Monoclinic Cs2LaYZn2Te6 from first principles

Cs2LaYZn2Te6 was derived from CsLaZnTe3 (Cmcm) by replacing 50% of the La by Y in an ordered pattern.

Structure relaxed by PBE in our DFT code. Also run on that structure: the hybrid HSE06@PBE (GPAW) and r2SCAN+SOC (our DFT code). Relaxed separately: the machine-learned potential PET-MAD-S 1.6.

Computing times, on virtual CPUs of a shared Intel Xeon (Granite Rapids) server
Method | k-points | One run
PBE (our DFT code) | 6×6×2 | 2.3 min on 2 CPUs
r2SCAN+SOC (our DFT code) | 6×6×2 | 8.6 min on 4 CPUs
HSE06@PBE (GPAW) | 3×3×1 | not given
HSE06 (VASP) | 3×3×1 | not given
PET-MAD-S 1.6 | n/a | under 1 s on 1 CPU
One run is the wall time to compute the 12-atom cell from scratch, at fixed geometry with those k-points, plus any analysis of its bands, orbitals and charges, which differs between methods.

Property | Method and value
Band gap (eV) | PBE gives 1.53, HSE06@PBE gives 2.22, r2SCAN+SOC gives 1.69
Formation energy (eV/atom) | PBE gives −1.143, PET-MAD-S 1.6 gives −1.374
Volume per atom (Å³) | PBE gives 39.04, PET-MAD-S 1.6 gives 37.99
Bulk modulus (GPa) | PBE gives 17, PET-MAD-S 1.6 gives 19
Harmonic-mean electron mass (m_e) | PBE gives 0.355
Harmonic-mean hole mass (m_e) | PBE gives 0.42

In PBE the gap is direct; the valence edge is mainly Te p.

At 0 K, PBE finds a vibration that is very soft or unstable.

The crystal is monoclinic (C2/m). Its primitive cell in fractional coordinates:
a, b, c = 4.518, 8.938, 11.991 Å; α, β, γ = 89.28°, 90°, 75.36°
Zn 0.4642 0.0715 0.7517
Zn 0.5358 0.9285 0.2483
Te 0.0597 0.8806 0.7571
Te 0.6234 0.7533 0.4329
Te 0.6167 0.7666 0.0611
Te 0.9403 0.1194 0.2429
Te 0.3833 0.2334 0.9389
Te 0.3766 0.2467 0.5671
Cs 0.2532 0.4936 0.2455
Cs 0.7468 0.5064 0.7545
Y 0 0 0
La 0 0 0.5

Cs has 6 Te at 3.91 to 3.95 Å; La has 6 Te at 3.22 to 3.24 Å; Y has 6 Te at 3.10 to 3.11 Å.